Relaxed structures: Ta2MoC3

A uniaxial stress strained Ta2MoC3 along [100]. Positive strain is tensile. Indices refer to the conventional cell of the ordered crystal (I4/mmm). On the cubic axes of the simpler crystal in which Mo and Ta aren't told apart, [100] is of the type <110>. The atoms and the rest of the lattice relaxed, so that the only stress is the imposed one.

Ta2MoC3 (I4/mmm), -1% uniaxial strain along [100], relaxed in PBE (VASP):
{"group": "Immm", "cell": {"a": 3.108, "b": 3.154, "c": 13.399}, "sites": [["C", "2a", 0, 0, 0], ["C", "4i", 0, 0, 0.3318], ["Mo", "2c", 0, 0, 0.5], ["Ta", "4i", 0, 0, 0.1617]]}

Ta2MoC3 (I4/mmm), -2% uniaxial strain along [100], relaxed in PBE (VASP):
{"group": "Immm", "cell": {"a": 3.077, "b": 3.168, "c": 13.408}, "sites": [["C", "2a", 0, 0, 0], ["C", "4i", 0, 0, 0.3318], ["Mo", "2c", 0, 0, 0.5], ["Ta", "4i", 0, 0, 0.1616]]}

Ta2MoC3 (I4/mmm), -3% uniaxial strain along [100], relaxed in PBE (VASP):
{"group": "Immm", "cell": {"a": 3.046, "b": 3.184, "c": 13.414}, "sites": [["C", "2a", 0, 0, 0], ["C", "4i", 0, 0, 0.3318], ["Mo", "2c", 0, 0, 0.5], ["Ta", "4i", 0, 0, 0.1615]]}

Ta2MoC3 (I4/mmm), -3% uniaxial strain along [100], other dimensions held, relaxed in PBE (VASP):
{"group": "Immm", "cell": {"a": 3.046, "b": 3.14, "c": 13.385}, "sites": [["C", "2a", 0, 0, 0], ["C", "4i", 0, 0, 0.3316], ["Mo", "2c", 0, 0, 0.5], ["Ta", "4i", 0, 0, 0.1615]]}
